Relaxed structures: FeNiB2

Biaxial strain was applied to FeNiB2 in the (001) plane. Positive strain is tensile. Indices refer to the conventional cell of the ordered crystal (Amm2). The atoms and the rest of the lattice relaxed, so that the only stress is the imposed one.

FeNiB2 (Amm2), -2.4% biaxial strain in the (001) plane, spin-polarized, relaxed in PBE (VASP):
{"group": "Amm2", "cell": {"a": 2.923, "b": 2.844, "c": 7.496}, "sites": [["B", "2a", 0, 0, 0.4285], ["B", "2b", 0.5, 0, 0.5698], ["Fe", "2b", 0.5, 0, 0.8577], ["Ni", "2a", 0, 0, 0.1441]]}

FeNiB2 (Amm2), -1.2% biaxial strain in the (001) plane, spin-polarized, relaxed in PBE (VASP):
{"group": "Amm2", "cell": {"a": 2.959, "b": 2.879, "c": 7.418}, "sites": [["B", "2a", 0, 0, 0.4288], ["B", "2b", 0.5, 0, 0.5698], ["Fe", "2b", 0.5, 0, 0.8577], ["Ni", "2a", 0, 0, 0.1438]]}

FeNiB2 (Amm2), +1.2% biaxial strain in the (001) plane, spin-polarized, relaxed in PBE (VASP):
{"group": "Amm2", "cell": {"a": 3.031, "b": 2.949, "c": 7.284}, "sites": [["B", "2a", 0, 0, 0.4297], ["B", "2b", 0.5, 0, 0.5693], ["Fe", "2b", 0.5, 0, 0.8576], ["Ni", "2a", 0, 0, 0.1434]]}

FeNiB2 (Amm2), +2.4% biaxial strain in the (001) plane, spin-polarized, relaxed in PBE (VASP):
{"group": "Amm2", "cell": {"a": 3.067, "b": 2.984, "c": 7.227}, "sites": [["B", "2a", 0, 0, 0.4303], ["B", "2b", 0.5, 0, 0.5689], ["Fe", "2b", 0.5, 0, 0.8575], ["Ni", "2a", 0, 0, 0.1433]]}

FeNiB2 (Amm2), +2.4% biaxial strain in the (001) plane, other dimensions held, spin-polarized, relaxed in PBE (VASP):
{"group": "Amm2", "cell": {"a": 3.067, "b": 2.984, "c": 7.348}, "sites": [["B", "2a", 0, 0, 0.4304], ["B", "2b", 0.5, 0, 0.5686], ["Fe", "2b", 0.5, 0, 0.8578], ["Ni", "2a", 0, 0, 0.1432]]}
